Relaxed structures: Ti2N

A uniaxial stress strained Ti2N along [001]. Positive strain is tensile. The atoms and the rest of the lattice relaxed, so that the only stress is the imposed one.

Ti2N (I41/amd), relaxed in OFR2 (VASP):
{"group": "I4_1/amd", "origin": 2, "cell": {"a": 4.122, "c": 8.801}, "sites": [["N", "4b", 0, 0.25, 0.375], ["Ti", "8e", 0, 0.25, 0.143]]}

Ti2N (I41/amd), relaxed in WC (SIESTA):
{"group": "I4_1/amd", "origin": 2, "cell": {"a": 4.122, "c": 8.779}, "sites": [["N", "4b", 0, 0.25, 0.375], ["Ti", "8e", 0, 0.25, 0.1427]]}

Ti2N (I41/amd), -1.2% uniaxial strain along [001], relaxed in r2SCAN (VASP):
{"group": "I4_1/amd", "origin": 2, "cell": {"a": 4.144, "c": 8.758}, "sites": [["N", "4b", 0, 0.25, 0.375], ["Ti", "8e", 0, 0.25, 0.1421]]}

Ti2N (I41/amd), -1.2% uniaxial strain along [001], relaxed in PBEsol (VASP):
{"group": "I4_1/amd", "origin": 2, "cell": {"a": 4.117, "c": 8.669}, "sites": [["N", "4b", 0, 0.25, 0.375], ["Ti", "8e", 0, 0.25, 0.1422]]}

Ti2N (I41/amd), -1.2% uniaxial strain along [001], relaxed in OFR2 (VASP):
{"group": "I4_1/amd", "origin": 2, "cell": {"a": 4.131, "c": 8.695}, "sites": [["N", "4b", 0, 0.25, 0.375], ["Ti", "8e", 0, 0.25, 0.1415]]}

Ti2N (I41/amd), -1.2% uniaxial strain along [001], relaxed in WC (SIESTA):
{"group": "I4_1/amd", "origin": 2, "cell": {"a": 4.131, "c": 8.673}, "sites": [["N", "4b", 0, 0.25, 0.375], ["Ti", "8e", 0, 0.25, 0.1413]]}

Ti2N (I41/amd), +1.2% uniaxial strain along [001], relaxed in r2SCAN (VASP):
{"group": "I4_1/amd", "origin": 2, "cell": {"a": 4.126, "c": 8.97}, "sites": [["N", "4b", 0, 0.25, 0.375], ["Ti", "8e", 0, 0.25, 0.1448]]}

Ti2N (I41/amd), +1.2% uniaxial strain along [001], relaxed in PBEsol (VASP):
{"group": "I4_1/amd", "origin": 2, "cell": {"a": 4.1, "c": 8.879}, "sites": [["N", "4b", 0, 0.25, 0.375], ["Ti", "8e", 0, 0.25, 0.1448]]}

Ti2N (I41/amd), +1.2% uniaxial strain along [001], relaxed in OFR2 (VASP):
{"group": "I4_1/amd", "origin": 2, "cell": {"a": 4.114, "c": 8.907}, "sites": [["N", "4b", 0, 0.25, 0.375], ["Ti", "8e", 0, 0.25, 0.1443]]}

Ti2N (I41/amd), +1.2% uniaxial strain along [001], relaxed in WC (SIESTA):
{"group": "I4_1/amd", "origin": 2, "cell": {"a": 4.114, "c": 8.884}, "sites": [["N", "4b", 0, 0.25, 0.375], ["Ti", "8e", 0, 0.25, 0.144]]}

Ti2N (I41/amd), +2.4% uniaxial strain along [001], relaxed in r2SCAN (VASP):
{"group": "I4_1/amd", "origin": 2, "cell": {"a": 4.119, "c": 9.077}, "sites": [["N", "4b", 0, 0.25, 0.375], ["Ti", "8e", 0, 0.25, 0.1459]]}

Ti2N (I41/amd), +2.4% uniaxial strain along [001], relaxed in PBEsol (VASP):
{"group": "I4_1/amd", "origin": 2, "cell": {"a": 4.093, "c": 8.985}, "sites": [["N", "4b", 0, 0.25, 0.375], ["Ti", "8e", 0, 0.25, 0.1461]]}

Ti2N (I41/amd), +2.4% uniaxial strain along [001], relaxed in OFR2 (VASP):
{"group": "I4_1/amd", "origin": 2, "cell": {"a": 4.106, "c": 9.012}, "sites": [["N", "4b", 0, 0.25, 0.375], ["Ti", "8e", 0, 0.25, 0.1455]]}

Ti2N (I41/amd), +2.4% uniaxial strain along [001], relaxed in WC (SIESTA):
{"group": "I4_1/amd", "origin": 2, "cell": {"a": 4.106, "c": 8.989}, "sites": [["N", "4b", 0, 0.25, 0.375], ["Ti", "8e", 0, 0.25, 0.1452]]}

Ti2N (I41/amd), +2.4% uniaxial strain along [001], other dimensions held, relaxed in r2SCAN (VASP):
{"group": "I4_1/amd", "origin": 2, "cell": {"a": 4.135, "c": 9.077}, "sites": [["N", "4b", 0, 0.25, 0.375], ["Ti", "8e", 0, 0.25, 0.146]]}

Ti2N (I41/amd), +2.4% uniaxial strain along [001], other dimensions held, relaxed in PBEsol (VASP):
{"group": "I4_1/amd", "origin": 2, "cell": {"a": 4.108, "c": 8.985}, "sites": [["N", "4b", 0, 0.25, 0.375], ["Ti", "8e", 0, 0.25, 0.1462]]}

Ti2N (I41/amd), +2.4% uniaxial strain along [001], other dimensions held, relaxed in OFR2 (VASP):
{"group": "I4_1/amd", "origin": 2, "cell": {"a": 4.122, "c": 9.012}, "sites": [["N", "4b", 0, 0.25, 0.375], ["Ti", "8e", 0, 0.25, 0.1456]]}

Ti2N (I41/amd), +2.4% uniaxial strain along [001], other dimensions held, relaxed in WC (SIESTA):
{"group": "I4_1/amd", "origin": 2, "cell": {"a": 4.122, "c": 8.989}, "sites": [["N", "4b", 0, 0.25, 0.375], ["Ti", "8e", 0, 0.25, 0.1453]]}
